Relaxed structures: PbSnSTe

One point defect at a time was put into PbSnSTe: S-on-Sn antisite; Te vacancy (next to 2 Pb and 4 Sn); H interstitial. The perfect cell has 32 atoms. Its lattice was held, and the atoms relaxed.

PbSnSTe (P-1), relaxed in r2SCAN:
{"group": "P-1", "cell": {"a": 4.369, "b": 7.525, "c": 7.58, "alpha": 99.68, "beta": 90.0, "gamma": 106.88}, "sites": [["Pb", "2i", 0.3638, 0.7233, 0.6224], ["S", "2i", 0.2513, 0.4997, 0.2328], ["Sn", "2i", 0.1378, 0.2751, 0.8827], ["Te", "1b", 0, 0, 0.5], ["Te", "1d", 0.5, 0, 0]]}

A neutral S-on-Sn antisite in PbSnSTe (P-1), 32-atom cell, relaxed in r2SCAN:
32
Lattice="-7.2013 -6.5542 0.0114 -5.8812 2.1847 -7.4528 8.5214 -2.1847 -7.4757" pbc="T T T"
S -1.276 -2.437 -13.142
Pb -3.047 -4.513 -12.072
Te -5.051 -2.212 -11.304
Te 1.717 -0.084 -11.265
Pb -0.213 -6.59 -10.206
Pb -7.403 -4.321 -10.207
Pb -0.287 -2.217 -10.218
S 5.231 -2.413 -9.417
S -2.135 -4.723 -9.324
S -1.943 -0.081 -9.269
Sn 3.537 -4.414 -8.321
Sn -11.019 -4.253 -8.341
Sn -3.752 -6.439 -8.246
Sn -3.82 -1.972 -8.229
Te -5.964 -0.016 -7.555
Te 1.332 -6.646 -7.513
Te -5.863 -4.417 -7.533
Te 1.353 -2.368 -7.352
Sn 6.403 -1.997 -6.55
Sn -0.858 0.093 -6.551
Sn -8.004 -2.111 -6.466
S -0.179 -3.817 -6.022
S -2.615 -6.595 -5.85
S -2.916 -1.951 -5.863
S -9.745 -4.504 -5.78
Pb -4.332 -4.276 -4.611
Pb 2.984 -2.02 -4.578
Pb -4.449 0.029 -4.577
Te 0.726 -0.043 -3.842
Te -6.579 -2.266 -3.749
Pb -1.466 -2.144 -2.856
S -3.344 -4.412 -1.863

A neutral S-on-Sn antisite in PbSnSTe (P-1), 32-atom cell, relaxed in PBEsol:
32
Lattice="-7.1177 -6.4663 0.0046 -5.8199 2.1554 -7.3457 8.4156 -2.1554 -7.3549" pbc="T T T"
S -1.269 -2.253 -12.96
Pb -3.001 -4.391 -11.889
Te 1.789 -0.048 -11.046
Pb -0.206 -6.466 -10.058
Pb -7.36 -4.292 -10.114
Pb -0.244 -2.212 -10.128
S -2.114 -4.509 -9.132
S 5.114 -2.265 -9.148
S -1.967 -0.109 -9.135
Sn -3.67 -6.377 -8.157
Sn 3.44 -4.35 -8.211
Sn -10.897 -4.227 -8.229
Sn -3.702 -2.055 -8.148
Te 1.319 -6.552 -7.381
Te -5.855 -4.347 -7.402
Te -5.877 -0.034 -7.422
Te 1.28 -2.278 -7.269
Sn 6.338 -2.086 -6.46
Sn -0.851 0.057 -6.457
Sn -7.921 -2.124 -6.441
S -0.179 -3.855 -6.018
S -2.604 -6.54 -5.7
S -9.674 -4.403 -5.676
S -2.815 -1.982 -5.743
Pb -4.247 -4.262 -4.591
Pb 2.93 -2.062 -4.516
Pb -4.377 0.029 -4.523
Te 0.702 -4.326 -3.761
Te 0.662 -0.023 -3.773
Te -6.49 -2.228 -3.704
Pb -1.489 -2.091 -2.8
S -3.297 -4.335 -1.799

A neutral Te vacancy (next to 2 Pb and 4 Sn) in PbSnSTe (P-1), 32-atom cell, relaxed in r2SCAN:
{"group": "P-1", "cell": {"a": 9.737, "b": 9.742, "c": 11.544, "alpha": 90.42, "beta": 114.79, "gamma": 107.13}, "sites": [["Pb", "2i", 0.0542, 0.2215, 0.5609], ["Pb", "2i", 0.0845, 0.713, 0.089], ["Pb", "2i", 0.4321, 0.5412, 0.1561], ["Pb", "2i", 0.4477, 0.0686, 0.6752], ["S", "2i", 0.1142, 0.4207, 0.1735], ["S", "2i", 0.1444, 0.998, 0.6767], ["S", "2i", 0.3211, 0.8153, 0.982], ["S", "2i", 0.4254, 0.3318, 0.5601], ["Sn", "2i", 0.1305, 0.6512, 0.7608], ["Sn", "2i", 0.1956, 0.1768, 0.2876], ["Sn", "2i", 0.2975, 0.0751, 0.9387], ["Sn", "2i", 0.3205, 0.5898, 0.4768], ["Te", "1a", 0, 0, 0], ["Te", "2i", 0.2294, 0.3973, 0.8565], ["Te", "2i", 0.2521, 0.8847, 0.4008], ["Te", "2i", 0.4891, 0.2546, 0.248]]}

A neutral Te vacancy (next to 2 Pb and 4 Sn) in PbSnSTe (P-1), 32-atom cell, relaxed in PBEsol:
{"group": "P-1", "cell": {"a": 9.616, "b": 9.616, "c": 11.383, "alpha": 90.21, "beta": 114.85, "gamma": 107.27}, "sites": [["Pb", "2i", 0.0663, 0.2224, 0.5641], ["Pb", "2i", 0.0677, 0.7036, 0.0857], ["Pb", "2i", 0.4219, 0.5392, 0.1601], ["Pb", "2i", 0.4413, 0.0546, 0.6679], ["S", "2i", 0.1183, 0.4243, 0.1923], ["S", "2i", 0.1367, 0.9792, 0.6834], ["S", "2i", 0.3508, 0.8143, 0.021], ["S", "2i", 0.4232, 0.3324, 0.5582], ["Sn", "2i", 0.1665, 0.673, 0.7725], ["Sn", "2i", 0.1876, 0.1648, 0.2924], ["Sn", "2i", 0.3015, 0.5657, 0.4684], ["Sn", "2i", 0.3147, 0.0862, 0.9561], ["Te", "1a", 0, 0, 0], ["Te", "2i", 0.242, 0.3915, 0.86], ["Te", "2i", 0.2424, 0.8694, 0.387], ["Te", "2i", 0.4935, 0.2494, 0.2499]]}

A neutral H interstitial in PbSnSTe (P-1), 32-atom cell, relaxed in r2SCAN:
33
Lattice="-7.2013 -6.5542 0.0114 -5.8812 2.1847 -7.4528 8.5214 -2.1847 -7.4757" pbc="T T T"
S -1.319 -2.323 -13.229
Pb -2.926 -4.514 -12.14
Te 1.856 -4.384 -11.209
Te -5.087 -2.271 -11.202
Te 1.944 -0.03 -11.214
Pb -0.122 -6.588 -10.319
Pb -7.293 -4.37 -10.291
Pb -0.136 -2.133 -10.267
S 5.274 -2.521 -9.362
S -2.022 0.032 -9.202
S -2.046 -4.3 -9.094
H 4.302 -1.59 -9.074
Sn 3.502 -4.544 -8.329
Sn -10.831 -4.4 -8.329
Sn -3.633 -2.129 -8.333
Sn -3.737 -6.177 -8.126
Te 1.339 -2.198 -7.49
Te -5.991 0.016 -7.47
Te 1.254 -6.617 -7.434
Te -5.906 -4.328 -7.44
Sn -0.656 -4.331 -6.588
Sn -0.708 -0.033 -6.578
Sn 6.489 -2.203 -6.492
Sn -7.984 -2.082 -6.507
S -2.685 -6.433 -5.679
S -9.816 -4.485 -5.734
S -2.594 -2.162 -5.707
Pb -4.317 -0.073 -4.767
Pb 2.926 -2.169 -4.698
Pb -4.332 -4.33 -4.559
Te 0.646 -0.026 -3.756
Pb -1.266 -2.389 -2.995
S -3.372 -4.415 -1.759

A neutral H interstitial in PbSnSTe (P-1), 32-atom cell, relaxed in PBEsol:
33
Lattice="-7.1177 -6.4663 0.0046 -5.8199 2.1554 -7.3457 8.4156 -2.1554 -7.3549" pbc="T T T"
S -1.258 -2.199 -12.979
Pb -2.917 -4.435 -11.931
Te -5.056 -2.26 -11.051
Te 1.925 -4.319 -11.031
Te 1.978 -0.033 -11
Pb -0.161 -6.463 -10.158
Pb -7.304 -4.327 -10.159
Pb -0.192 -2.121 -10.13
S 5.319 -2.401 -9.152
S -1.969 -0.004 -9.074
S -1.991 -4.296 -9.033
H 4.259 -1.509 -8.909
Sn 3.398 -4.437 -8.221
Sn -10.786 -4.342 -8.226
Sn -3.66 -2.118 -8.235
Sn -3.813 -6.148 -8.072
Te 1.351 -2.166 -7.378
Te -5.856 0.006 -7.367
Te 1.299 -6.522 -7.33
Te -5.859 -4.231 -7.319
Sn -0.735 -4.293 -6.506
Sn -0.767 -0.035 -6.481
Sn 6.344 -2.166 -6.379
Sn -7.964 -2.07 -6.436
S -2.558 -6.43 -5.628
S -9.625 -4.384 -5.638
S -2.512 -2.164 -5.634
Pb -4.276 -0.061 -4.667
Pb 2.836 -2.157 -4.593
Pb -4.304 -4.319 -4.511
Te 0.654 -0.024 -3.675
Pb -1.331 -2.378 -2.938
S -3.265 -4.345 -1.731
